CdMgO2 (P63/mmc)

CdMgO2 was derived from CaHgO2 (P63/mmc) by replacing Ca by Cd, then replacing Hg by Mg.

r2SCAN: meta-GGA DFT (our DFT code), gave the structure
HSE06: hybrid DFT (our DFT code), relaxed for itself
PBEsol: plane-wave DFT (VASP), relaxed for itself
MACE-MPA-0: machine-learned potential, relaxed for itself

Computing times, on virtual CPUs of a shared AMD EPYC server
Method | k-points | One run
r2SCAN (our DFT code) | 9×9×2 | 26 s on 1 CPU
r2SCAN (VASP) | 9×9×2 | not given
PBEsol (VASP) | 9×9×2 | not given
SCAN+rVV10 (VASP) | 9×9×2 | not given
MS2 (VASP) | 9×9×2 | not given
r2SCANh (our DFT code) | 7×7×2 | 49 s on 2 CPUs
HSE06 (our DFT code) | 7×7×2 | 31 s on 2 CPUs
MACE-MPA-0 | n/a | under 1 s on 1 CPU
One run is the wall time to compute the 8-atom cell from scratch, at fixed geometry with those k-points, plus any analysis of its bands, orbitals and charges, which differs between methods. Semilocal runs correct the energies, forces and stresses of r2SCANh (our DFT code) and HSE06 (our DFT code) for a coarse k-mesh, and a single run's time leaves them out.

A machine-learned potential finds that this structure, once disturbed, distorts and gains at least 568 meV per atom. The HSE06 k-mesh is coarse, which can put its gap about 0.1 eV off.

The crystal is hexagonal (P63/mmc). Its primitive cell in fractional coordinates:
a, b, c = 3.486, 3.486, 11.973 Å; α, β, γ = 90°, 90°, 120°
O 0.3333 0.6667 0.0987
O 0.6667 0.3333 0.9013
O 0.6667 0.3333 0.5987
O 0.3333 0.6667 0.4013
Cd 0 0 0
Cd 0 0 0.5
Mg 0.3333 0.6667 0.25
Mg 0.6667 0.3333 0.75

Cd has 6 O at 2.33 Å.

Property | Method and value
Band gap (eV) | r2SCAN gives 0.00, HSE06 gives 0.62, PBEsol gives 0.00
Formation energy (eV/atom) | r2SCAN gives −1.345, HSE06 gives −1.176, PBEsol gives −1.230, MACE-MPA-0 gives −1.346
Volume per atom (Å³) | r2SCAN gives 15.75, HSE06 gives 15.86, PBEsol gives 15.69, MACE-MPA-0 gives 16.17
Harmonic-mean electron mass (m_e) | HSE06 gives 0.206
Harmonic-mean hole mass (m_e) | HSE06 gives 1.34
Highest TO phonon at Γ (cm⁻¹) | r2SCAN gives 864, PBEsol gives 821, MACE-MPA-0 gives 802

It has no band gap in r2SCAN.

At 0 K, r2SCAN finds it unstable, with imaginary vibration at the zone centre (down to 158i cm⁻¹).